Relaxed structures: FeNb2S6

In a sheet of FeNb2S6, one S atom in 18 (site 1 of 3) was replaced by P or Se. All runs used one cell of 27 atoms, in which the atoms and the in-plane lattice relaxed.

A sheet of FeNb2S6, spin-polarized, relaxed in r2SCAN:
27
Lattice="1.7979 -9.7569 0 7.7852 6.4787 0 0 0 16.6012" pbc="T T F"
S 2.516 -6.262 6.498
S 1.917 -3.01 6.498
S 1.318 0.243 6.498
S 5.374 -5.735 7.027
S 7.787 -3.609 6.991
S 4.774 -2.483 7.027
S 7.188 -0.357 6.991
S 4.175 0.769 7.027
S 6.589 2.895 6.991
Nb 4.046 -7.661 7.89
Nb 3.446 -4.409 7.89
Nb 2.847 -1.157 7.89
Fe 1.199 -6.505 8.301
Fe 0.599 -3.252 8.301
Fe 0 0 8.301
Nb 6.736 -2.122 8.711
Nb 6.137 1.131 8.711
Nb 5.537 4.383 8.711
S 2.994 -6.174 9.61
S 5.408 -4.048 9.574
S 2.395 -2.921 9.61
S 4.809 -0.795 9.574
S 1.796 0.331 9.61
S 4.21 2.457 9.574
S 8.265 -3.521 10.103
S 7.666 -0.269 10.103
S 7.067 2.984 10.103

P substituting for S (site 1 of 3) in a sheet of FeNb2S6, 1 in 18, spin-polarized, relaxed in r2SCAN (doubtful: the cell's symmetry or starting geometry may have kept it from a lower structure):
27
Lattice="1.7835 -9.6788 0 7.8439 6.4491 0 0 0 16.6012" pbc="T T F"
S 2.512 -6.216 6.505
S 1.876 -2.99 6.512
S 1.32 0.251 6.505
P 6.635 2.89 6.929
S 5.43 -5.671 7.012
S 7.831 -3.563 7.019
S 4.8 -2.451 7.002
S 7.235 -0.332 7.019
S 4.241 0.782 7.012
Nb 4.099 -7.584 7.862
Nb 3.465 -4.359 7.872
Nb 2.873 -1.145 7.872
Fe 1.752 -9.477 8.298
Fe 1.231 -6.653 8.298
Fe 8.4 3.216 8.309
Nb 6.716 -2.098 8.734
Nb 6.158 1.15 8.751
Nb 5.569 4.347 8.751
S 2.993 -6.127 9.583
S 5.393 -4.015 9.597
S 2.426 -2.889 9.596
S 4.797 -0.779 9.597
S 1.802 0.339 9.583
S 4.216 2.445 9.6
S 8.315 -3.451 10.091
S 7.728 -0.264 10.091
S 7.129 2.982 10.116

P substituting for S (site 1 of 3) in a sheet of FeNb2S6, 1 in 18, spin-polarized, relaxed in PBEsol:
27
Lattice="1.7442 -9.4658 0 7.6635 6.3057 0 0 0 16.6012" pbc="T T F"
S 2.423 -6.108 6.506
S 1.748 -2.94 6.53
S 1.25 0.26 6.506
P 6.51 2.831 6.888
S 5.351 -5.527 7.014
S 7.681 -3.484 7.009
S 4.689 -2.398 7.015
S 7.098 -0.318 7.009
S 4.192 0.761 7.014
Nb 4.01 -7.417 7.849
Nb 3.353 -4.277 7.866
Nb 2.771 -1.12 7.866
Fe 1.675 -9.072 8.296
Fe 1.239 -6.703 8.296
Fe 8.166 3.136 8.34
Nb 6.577 -2.05 8.724
Nb 6.054 1.114 8.761
Nb 5.472 4.272 8.761
S 2.918 -6.018 9.578
S 5.25 -3.94 9.599
S 2.341 -2.831 9.597
S 4.664 -0.758 9.599
S 1.744 0.353 9.578
S 4.121 2.391 9.582
S 8.16 -3.339 10.088
S 7.597 -0.283 10.088
S 6.989 2.919 10.16

Se substituting for S (site 1 of 3) in a sheet of FeNb2S6, 1 in 18, spin-polarized, relaxed in r2SCAN:
27
Lattice="1.802 -9.7795 0 7.8053 6.4941 0 0 0 16.6012" pbc="T T F"
S 2.519 -6.275 6.513
S 1.96 -3.009 6.491
S 1.318 0.241 6.513
Se 6.607 2.903 6.823
S 5.375 -5.748 7.035
S 7.799 -3.597 7.004
S 4.79 -2.488 7.048
S 7.206 -0.38 7.004
S 4.175 0.766 7.035
Nb 4.049 -7.68 7.902
Nb 3.457 -4.416 7.904
Nb 2.858 -1.161 7.904
Fe 0.638 -3.253 8.285
Fe 9.002 -0.025 8.313
Fe 7.801 6.491 8.313
Nb 6.749 -2.127 8.732
Nb 6.146 1.117 8.707
Nb 5.54 4.407 8.707
S 2.996 -6.19 9.62
S 5.419 -4.06 9.588
S 2.413 -2.926 9.621
S 4.818 -0.795 9.588
S 1.794 0.332 9.62
S 4.227 2.464 9.563
S 8.28 -3.535 10.113
S 7.678 -0.266 10.113
S 7.088 2.991 10.055

Se substituting for S (site 1 of 3) in a sheet of FeNb2S6, 1 in 18, spin-polarized, relaxed in PBEsol:
27
Lattice="1.7578 -9.5394 0 7.7152 6.3533 0 0 0 16.6012" pbc="T T F"
S 2.448 -6.122 6.52
S 1.898 -2.938 6.499
S 1.277 0.233 6.52
Se 6.538 2.849 6.815
S 5.317 -5.592 7.043
S 7.708 -3.49 6.994
S 7.13 -0.351 6.994
S 4.147 0.76 7.043
S 4.74 -2.414 7.059
Nb 3.969 -7.488 7.907
Nb 3.385 -4.306 7.914
Nb 2.8 -1.129 7.914
Fe 0.617 -3.174 8.287
Fe 9.467 -3.163 8.312
Fe 8.889 -0.03 8.312
Nb 6.667 -2.059 8.723
Nb 6.083 1.105 8.701
Nb 5.491 4.316 8.701
S 2.927 -6.04 9.627
S 5.316 -3.955 9.58
S 2.352 -2.854 9.63
S 4.729 -0.769 9.58
S 1.754 0.327 9.627
S 4.155 2.41 9.553
S 8.19 -3.425 10.104
S 7.603 -0.24 10.104
S 7.026 2.939 10.053
